Relaxed structures: Ba2GaSnAs

One point defect at a time was put into Ba2GaSnAs: Sn-on-As antisite; Sn vacancy; Ba vacancy (10-fold site). The perfect cell has 30 atoms. Its lattice was held, and the atoms relaxed.

Ba2GaSnAs (P-1), relaxed in r2SCAN:
{"group": "P-1", "cell": {"a": 4.637, "b": 7.997, "c": 10.22, "alpha": 107.47, "beta": 90.0, "gamma": 90.0}, "sites": [["As", "2i", 0.2501, 0.8266, 0.8259], ["Ba", "2i", 0.2498, 0.2355, 0.967], ["Ba", "2i", 0.25, 0.1993, 0.4008], ["Ga", "2i", 0.2501, 0.5144, 0.7395], ["Sn", "2i", 0.25, 0.6727, 0.3]]}

Ba2GaSnAs (P-1), relaxed in PBEsol:
{"group": "P-1", "cell": {"a": 4.592, "b": 7.862, "c": 9.964, "alpha": 73.15, "beta": 90.0, "gamma": 90.0}, "sites": [["As", "2i", 0.2502, 0.8347, 0.1723], ["Ba", "2i", 0.2497, 0.2405, 0.0326], ["Ba", "2i", 0.2499, 0.1975, 0.5973], ["Ga", "2i", 0.2501, 0.5193, 0.2634], ["Sn", "2i", 0.25, 0.6711, 0.6985]]}

A neutral Sn-on-As antisite in Ba2GaSnAs (P-1), 30-atom cell, spin-polarized, relaxed in r2SCAN:
30
Lattice="7.9967 -4.6369 -0.0087 -4.9396 0 -9.7429 7.9967 9.2737 -0.0087" pbc="T T T"
Ba 1.069 5.815 -9.456
Ba 1.033 1.226 -9.314
Ba 9.019 5.711 -9.341
As 3.907 -3.481 -8.067
As 3.889 5.796 -8.076
As 3.904 1.164 -8.046
Ga -1.881 1.14 -7.184
Ga 6.127 1.178 -7.203
Ga 6.101 5.795 -7.212
Sn -0.5 -1.182 -6.821
Sn 7.51 -1.148 -6.839
Sn 7.506 3.489 -6.843
Ba 11.431 3.477 -5.855
Ba 3.464 -1.169 -5.831
Ba 3.406 3.49 -5.839
Ba -0.313 1.085 -4.018
Ba 7.683 1.238 -4.018
Ba 7.602 5.795 -3.904
Sn 3.486 1.171 -2.96
Sn 3.547 5.805 -2.941
Sn 11.478 5.771 -2.947
Ga 4.863 -1.165 -2.561
Ga 4.904 3.449 -2.592
Ga 12.91 3.504 -2.564
Sn 7.235 -1.161 -1.661
As 7.112 3.438 -1.701
As 7.148 8.159 -1.714
Ba 2.012 -1.15 -0.339
Ba 9.961 3.461 -0.348
Ba 10.194 -1.149 -0.207

A neutral Sn-on-As antisite in Ba2GaSnAs (P-1), 30-atom cell, spin-polarized, relaxed in PBEsol:
30
Lattice="7.862 -4.5916 0.0437 -4.92 0 -9.5638 7.862 9.1831 0.0437" pbc="T T T"
Ba 0.945 5.767 -9.227
Ba 0.896 1.213 -9.106
Ba 8.752 5.642 -9.082
As 3.74 -3.433 -7.927
As 3.729 1.14 -7.896
As 3.725 5.74 -7.913
Ga -1.959 1.132 -6.983
Ga 5.912 1.164 -6.954
Ga 5.895 5.741 -6.952
Sn -0.558 -1.168 -6.656
Sn 7.307 -1.135 -6.59
Sn 7.303 3.453 -6.612
Ba 3.332 -1.161 -5.682
Ba 3.267 3.448 -5.695
Ba 11.166 3.453 -5.661
Ba -0.329 1.076 -3.928
Ba 7.537 1.223 -3.869
Ba 7.475 5.739 -3.776
Sn 3.444 1.147 -2.914
Sn 3.482 5.75 -2.908
Sn 11.317 5.727 -2.846
Ga 4.847 3.42 -2.572
Ga 4.869 -1.148 -2.497
Ga 12.721 3.462 -2.467
As 7.009 3.416 -1.581
As 7.066 8.07 -1.603
Sn 7.209 -1.154 -1.501
Ba 2.024 -1.136 -0.331
Ba 9.82 3.421 -0.291
Ba 10.115 -1.135 -0.126

A neutral Sn vacancy in Ba2GaSnAs (P-1), 30-atom cell, relaxed in r2SCAN:
29
Lattice="7.9967 -4.6369 -0.0087 -4.9396 0 -9.7429 7.9967 9.2737 -0.0087" pbc="T T T"
Ba 1.092 5.856 -9.477
Ba 1.034 1.092 -9.449
Ba 9.08 5.797 -9.436
As 3.976 -3.467 -8.057
As 3.85 1.145 -7.969
As 3.884 5.786 -8.025
Ga 6.252 1.159 -7.642
Ga 6.144 5.816 -7.217
Ga -1.887 1.204 -6.961
Sn -0.491 -1.171 -6.858
Sn 7.469 3.487 -6.811
Ba 3.29 -1.195 -5.831
Ba 3.87 3.464 -5.812
Ba 11.361 3.461 -5.842
Ba -0.357 1.1 -3.901
Ba 7.525 1.202 -3.931
Ba 7.599 5.798 -3.912
Sn 3.519 1.16 -2.913
Sn 3.532 5.803 -2.912
Sn 11.523 5.784 -2.928
Ga 4.89 -1.169 -2.58
Ga 4.875 3.474 -2.454
Ga 12.917 3.481 -2.546
As 7.142 -1.157 -1.768
As 7.131 3.447 -1.681
As 7.168 8.127 -1.713
Ba 9.966 3.491 -0.354
Ba 2.013 -1.17 -0.263
Ba 9.938 -1.094 -0.346

A neutral Sn vacancy in Ba2GaSnAs (P-1), 30-atom cell, relaxed in PBEsol:
29
Lattice="7.862 -4.5916 0.0437 -4.92 0 -9.5638 7.862 9.1831 0.0437" pbc="T T T"
Ba 0.908 1.083 -9.252
Ba 0.963 5.788 -9.268
Ba 8.837 5.743 -9.183
As 3.828 -3.426 -7.899
As 3.697 1.147 -7.806
As 3.697 5.741 -7.847
Ga 6.041 1.136 -7.26
Ga 5.939 5.777 -7.016
Ga -1.949 1.169 -6.788
Sn -0.524 -1.163 -6.675
Sn 7.29 3.473 -6.631
Ba 3.197 -1.178 -5.672
Ba 11.111 3.438 -5.623
Ba 3.658 3.455 -5.636
Ba -0.37 1.091 -3.825
Ba 7.389 1.183 -3.832
Ba 7.436 5.722 -3.783
Sn 3.461 1.147 -2.851
Sn 3.486 5.746 -2.834
Sn 11.345 5.726 -2.821
Ga 4.838 -1.15 -2.526
Ga 4.834 3.432 -2.397
Ga 12.736 3.448 -2.438
As 7.066 -1.138 -1.661
As 7.067 3.398 -1.57
As 7.097 8.039 -1.604
Ba 2.01 -1.174 -0.266
Ba 9.804 -1.093 -0.3
Ba 9.837 3.462 -0.265
